Relaxed structures: MoPtPdNi

One point defect at a time was put into MoPtPdNi: Pt-on-Ni antisite; Mo vacancy. The perfect cell has 32 atoms. Its lattice was held, and the atoms relaxed.

MoPtPdNi (P4mm), relaxed in r2SCAN:
{"group": "P4mm", "cell": {"a": 2.722, "c": 7.545}, "sites": [["Mo", "1a", 0, 0, 0.9995], ["Ni", "1b", 0.5, 0.5, 0.7764], ["Pd", "1a", 0, 0, 0.5385], ["Pt", "1b", 0.5, 0.5, 0.2601]]}

A neutral Pt-on-Ni antisite in MoPtPdNi (P4mm), 32-atom cell, relaxed in r2SCAN:
{"group": "I4mm", "cell": {"a": 7.698, "c": 15.091}, "sites": [["Mo", "8d", 0, 0.2507, 0.5004], ["Mo", "8d", 0, 0.2558, 0.9975], ["Ni", "2a", 0, 0, 0.6112], ["Ni", "4b", 0, 0.5, 0.1121], ["Ni", "8c", 0.2499, 0.2499, 0.6115], ["Pd", "8d", 0, 0.2485, 0.7301], ["Pd", "8d", 0, 0.2548, 0.2344], ["Pt", "2a", 0, 0, 0.1133], ["Pt", "2a", 0, 0, 0.3709], ["Pt", "2a", 0, 0, 0.8701], ["Pt", "4b", 0, 0.5, 0.3693], ["Pt", "8c", 0.25, 0.25, 0.8696]]}

A neutral Mo vacancy in MoPtPdNi (P4mm), 32-atom cell, relaxed in r2SCAN:
{"group": "I4mm", "cell": {"a": 7.698, "c": 15.091}, "sites": [["Mo", "2a", 0, 0, 0.498], ["Mo", "4b", 0, 0.5, 0.0007], ["Mo", "8c", 0.2465, 0.2465, 0.0013], ["Ni", "8d", 0, 0.2361, 0.1098], ["Ni", "8d", 0, 0.2494, 0.611], ["Pd", "2a", 0, 0, 0.2328], ["Pd", "2a", 0, 0, 0.7327], ["Pd", "4b", 0, 0.5, 0.2285], ["Pd", "8c", 0.2495, 0.2495, 0.2306], ["Pt", "8d", 0, 0.2453, 0.8718], ["Pt", "8d", 0, 0.2523, 0.3706]]}
